Crystal record: Rb2NaBiCl6 (P4/mmm)

This crystal was built from Rb2AgBiCl6 (P4/mmm; itself made from CsCdCl3 by substitution) by replacing Ag by Na.

VASP relaxed the cell in PBE, with PBE PAW potentials (Na_pv, Cl, Rb_sv, Bi_d), a 520 eV cutoff, Gaussian smearing of 0.1 eV. A copy was also relaxed with the machine-learned potential PET-MAD-S 1.6.

Computing times, on virtual CPUs of a shared server
Method | k-points | One run
PBE (VASP) | 6×6×3 | 5.4 min on 1 CPU
PET-MAD-S 1.6 | n/a | under 1 s on 1 CPU
One run is the wall time to compute the 10-atom cell from scratch, at fixed geometry with those k-points, plus any analysis of its bands, orbitals and charges, which differs between methods.

A machine-learned potential finds that this structure, once disturbed, distorts and gains at least 18 meV per atom. Spin-orbit coupling is left out of the properties listed below, though the crystal holds Bi.

data_Rb2NaBiCl6
_symmetry_space_group_name_H-M 'P4/mmm'
_symmetry_Int_Tables_number 123
_cell_length_a 5.468
_cell_length_b 5.468
_cell_length_c 11.413
_cell_angle_alpha 90
_cell_angle_beta 90
_cell_angle_gamma 90
loop_
_atom_site_label
_atom_site_fract_x
_atom_site_fract_y
_atom_site_fract_z
Cl1 0.5 0.5 0.2342
Cl2 0 0.5 0
Cl3 0 0.5 0.5
Rb1 0 0 0.3219
Na1 0.5 0.5 0.5
Bi1 0.5 0.5 0

Property | Method and value
Band gap (eV) | PBE gives 1.62
Formation energy (eV/atom) | PBE gives −1.551, PET-MAD-S 1.6 gives −1.772
Volume per atom (Å³) | PBE gives 34.12, PET-MAD-S 1.6 gives 32.13
Bulk modulus (GPa) | PET-MAD-S 1.6 gives 22
Harmonic-mean electron mass (m_e) | PBE gives 0.253
Harmonic-mean hole mass (m_e) | PBE gives 2.21

In PBE the gap is direct; the valence edge is mainly Cl p; the conduction edge is mainly Bi p.

At 0 K, PET-MAD-S 1.6 finds a vibration that is very soft or unstable.